Relaxed structures: MgCdZn5O7

Hydrostatic pressure was applied to MgCdZn5O7. The atoms and the lattice relaxed at each pressure.

MgCdZn5O7 (R3m), relaxed in r2SCAN (VASP):
{"group": "R3m", "cell": {"a": 3.262, "c": 56.706}, "sites": [["Cd", "3a", 0, 0, 0.856], ["Mg", "3a", 0, 0, 0.5754], ["O", "3a", 0, 0, 0.1043], ["O", "3a", 0, 0, 0.2529], ["O", "3a", 0, 0, 0.3916], ["O", "3a", 0, 0, 0.5411], ["O", "3a", 0, 0, 0.6787], ["O", "3a", 0, 0, 0.8171], ["O", "3a", 0, 0, 0.9659], ["Zn", "3a", 0, 0, 0.0005], ["Zn", "3a", 0, 0, 0.1391], ["Zn", "3a", 0, 0, 0.2876], ["Zn", "3a", 0, 0, 0.4263], ["Zn", "3a", 0, 0, 0.7134]]}

MgCdZn5O7 (R3m), relaxed in mBEEF (VASP) (doubtful: the differences between the cells may be largely numerical noise or rounding):
{"group": "R3m", "cell": {"a": 3.291, "c": 56.762}, "sites": [["Cd", "3a", 0, 0, 0.8566], ["Mg", "3a", 0, 0, 0.5752], ["O", "3a", 0, 0, 0.105], ["O", "3a", 0, 0, 0.2522], ["O", "3a", 0, 0, 0.3918], ["O", "3a", 0, 0, 0.541], ["O", "3a", 0, 0, 0.6782], ["O", "3a", 0, 0, 0.8177], ["O", "3a", 0, 0, 0.9651], ["Zn", "3a", 0, 0, 0.14], ["Zn", "3a", 0, 0, 0.287], ["Zn", "3a", 0, 0, 0.427], ["Zn", "3a", 0, 0, 0.7133], ["Zn", "3a", 0, 0, 0]]}

MgCdZn5O7 (R3m), at 2.5 GPa, relaxed in r2SCAN (VASP):
{"group": "R3m", "cell": {"a": 3.241, "c": 56.43}, "sites": [["Cd", "3a", 0, 0, 0.1441], ["Mg", "3a", 0, 0, 0.4246], ["O", "3a", 0, 0, 0.0341], ["O", "3a", 0, 0, 0.1829], ["O", "3a", 0, 0, 0.3212], ["O", "3a", 0, 0, 0.4588], ["O", "3a", 0, 0, 0.6084], ["O", "3a", 0, 0, 0.7471], ["O", "3a", 0, 0, 0.8957], ["Zn", "3a", 0, 0, 0.2866], ["Zn", "3a", 0, 0, 0.5737], ["Zn", "3a", 0, 0, 0.7124], ["Zn", "3a", 0, 0, 0.861], ["Zn", "3a", 0, 0, 0.9994]]}

MgCdZn5O7 (R3m), at 2.5 GPa, relaxed in PBEsol (VASP):
{"group": "R3m", "cell": {"a": 3.239, "c": 56.331}, "sites": [["Cd", "3a", 0, 0, 0.1442], ["Mg", "3a", 0, 0, 0.4245], ["O", "3a", 0, 0, 0.034], ["O", "3a", 0, 0, 0.183], ["O", "3a", 0, 0, 0.3213], ["O", "3a", 0, 0, 0.459], ["O", "3a", 0, 0, 0.6085], ["O", "3a", 0, 0, 0.747], ["O", "3a", 0, 0, 0.8957], ["Zn", "3a", 0, 0, 0.2865], ["Zn", "3a", 0, 0, 0.5737], ["Zn", "3a", 0, 0, 0.7123], ["Zn", "3a", 0, 0, 0.8609], ["Zn", "3a", 0, 0, 0.9993]]}

MgCdZn5O7 (R3m), at 2.5 GPa, relaxed in mBEEF (VASP) (doubtful: the differences between the cells may be largely numerical noise or rounding):
{"group": "R3m", "cell": {"a": 3.262, "c": 56.65}, "sites": [["Cd", "3a", 0, 0, 0.8562], ["Mg", "3a", 0, 0, 0.5752], ["O", "3a", 0, 0, 0.1042], ["O", "3a", 0, 0, 0.2524], ["O", "3a", 0, 0, 0.3916], ["O", "3a", 0, 0, 0.541], ["O", "3a", 0, 0, 0.6792], ["O", "3a", 0, 0, 0.8173], ["O", "3a", 0, 0, 0.966], ["Zn", "3a", 0, 0, 0.001], ["Zn", "3a", 0, 0, 0.139], ["Zn", "3a", 0, 0, 0.2871], ["Zn", "3a", 0, 0, 0.4261], ["Zn", "3a", 0, 0, 0.7138]]}

MgCdZn5O7 (R3m), at 5 GPa, relaxed in r2SCAN (VASP):
{"group": "R3m", "cell": {"a": 3.222, "c": 56.177}, "sites": [["Cd", "3a", 0, 0, 0.1441], ["Mg", "3a", 0, 0, 0.4245], ["O", "3a", 0, 0, 0.0341], ["O", "3a", 0, 0, 0.1829], ["O", "3a", 0, 0, 0.3212], ["O", "3a", 0, 0, 0.4587], ["O", "3a", 0, 0, 0.6084], ["O", "3a", 0, 0, 0.7471], ["O", "3a", 0, 0, 0.8957], ["Zn", "3a", 0, 0, 0.2866], ["Zn", "3a", 0, 0, 0.5738], ["Zn", "3a", 0, 0, 0.7124], ["Zn", "3a", 0, 0, 0.861], ["Zn", "3a", 0, 0, 0.9994]]}

MgCdZn5O7 (R3m), at 5 GPa, relaxed in PBEsol (VASP):
{"group": "R3m", "cell": {"a": 3.22, "c": 56.072}, "sites": [["Cd", "3a", 0, 0, 0.8557], ["Mg", "3a", 0, 0, 0.5755], ["O", "3a", 0, 0, 0.1043], ["O", "3a", 0, 0, 0.253], ["O", "3a", 0, 0, 0.3915], ["O", "3a", 0, 0, 0.5411], ["O", "3a", 0, 0, 0.6787], ["O", "3a", 0, 0, 0.817], ["O", "3a", 0, 0, 0.966], ["Zn", "3a", 0, 0, 0.0006], ["Zn", "3a", 0, 0, 0.139], ["Zn", "3a", 0, 0, 0.2877], ["Zn", "3a", 0, 0, 0.4262], ["Zn", "3a", 0, 0, 0.7134]]}

MgCdZn5O7 (R3m), at 7.5 GPa, relaxed in r2SCAN (VASP):
{"group": "R3m", "cell": {"a": 3.204, "c": 55.95}, "sites": [["Cd", "3a", 0, 0, 0.8558], ["Mg", "3a", 0, 0, 0.5755], ["O", "3a", 0, 0, 0.1043], ["O", "3a", 0, 0, 0.2529], ["O", "3a", 0, 0, 0.3916], ["O", "3a", 0, 0, 0.5413], ["O", "3a", 0, 0, 0.6788], ["O", "3a", 0, 0, 0.8171], ["O", "3a", 0, 0, 0.9659], ["Zn", "3a", 0, 0, 0.0006], ["Zn", "3a", 0, 0, 0.139], ["Zn", "3a", 0, 0, 0.2875], ["Zn", "3a", 0, 0, 0.4262], ["Zn", "3a", 0, 0, 0.7135]]}

MgCdZn5O7 (R3m), at 7.5 GPa, relaxed in PBEsol (VASP):
{"group": "R3m", "cell": {"a": 3.201, "c": 55.838}, "sites": [["Cd", "3a", 0, 0, 0.8557], ["Mg", "3a", 0, 0, 0.5755], ["O", "3a", 0, 0, 0.1043], ["O", "3a", 0, 0, 0.253], ["O", "3a", 0, 0, 0.3915], ["O", "3a", 0, 0, 0.5412], ["O", "3a", 0, 0, 0.6787], ["O", "3a", 0, 0, 0.817], ["O", "3a", 0, 0, 0.966], ["Zn", "3a", 0, 0, 0.0006], ["Zn", "3a", 0, 0, 0.139], ["Zn", "3a", 0, 0, 0.2876], ["Zn", "3a", 0, 0, 0.4262], ["Zn", "3a", 0, 0, 0.7134]]}

MgCdZn5O7 (R3m), at 10 GPa, relaxed in r2SCAN (VASP):
{"group": "R3m", "cell": {"a": 3.187, "c": 55.768}, "sites": [["Cd", "3a", 0, 0, 0.8558], ["Mg", "3a", 0, 0, 0.5756], ["O", "3a", 0, 0, 0.1044], ["O", "3a", 0, 0, 0.253], ["O", "3a", 0, 0, 0.3915], ["O", "3a", 0, 0, 0.5415], ["O", "3a", 0, 0, 0.6787], ["O", "3a", 0, 0, 0.8172], ["O", "3a", 0, 0, 0.9659], ["Zn", "3a", 0, 0, 0.0005], ["Zn", "3a", 0, 0, 0.139], ["Zn", "3a", 0, 0, 0.2875], ["Zn", "3a", 0, 0, 0.4262], ["Zn", "3a", 0, 0, 0.7133]]}

MgCdZn5O7 (R3m), at 10 GPa, relaxed in PBEsol (VASP):
{"group": "R3m", "cell": {"a": 3.184, "c": 55.627}, "sites": [["Cd", "3a", 0, 0, 0.8556], ["Mg", "3a", 0, 0, 0.5755], ["O", "3a", 0, 0, 0.1043], ["O", "3a", 0, 0, 0.253], ["O", "3a", 0, 0, 0.3915], ["O", "3a", 0, 0, 0.5413], ["O", "3a", 0, 0, 0.6788], ["O", "3a", 0, 0, 0.817], ["O", "3a", 0, 0, 0.966], ["Zn", "3a", 0, 0, 0.0006], ["Zn", "3a", 0, 0, 0.139], ["Zn", "3a", 0, 0, 0.2876], ["Zn", "3a", 0, 0, 0.4262], ["Zn", "3a", 0, 0, 0.7134]]}

MgCdZn5O7 (R3m), at 10 GPa, relaxed in mBEEF (VASP) (doubtful: the differences between the cells may be largely numerical noise or rounding):
{"group": "R3m", "cell": {"a": 3.204, "c": 55.834}, "sites": [["Cd", "3a", 0, 0, 0.8556], ["Mg", "3a", 0, 0, 0.5752], ["O", "3a", 0, 0, 0.1043], ["O", "3a", 0, 0, 0.2527], ["O", "3a", 0, 0, 0.3919], ["O", "3a", 0, 0, 0.541], ["O", "3a", 0, 0, 0.679], ["O", "3a", 0, 0, 0.8169], ["O", "3a", 0, 0, 0.9659], ["Zn", "3a", 0, 0, 0.0007], ["Zn", "3a", 0, 0, 0.1389], ["Zn", "3a", 0, 0, 0.2875], ["Zn", "3a", 0, 0, 0.4266], ["Zn", "3a", 0, 0, 0.7138]]}
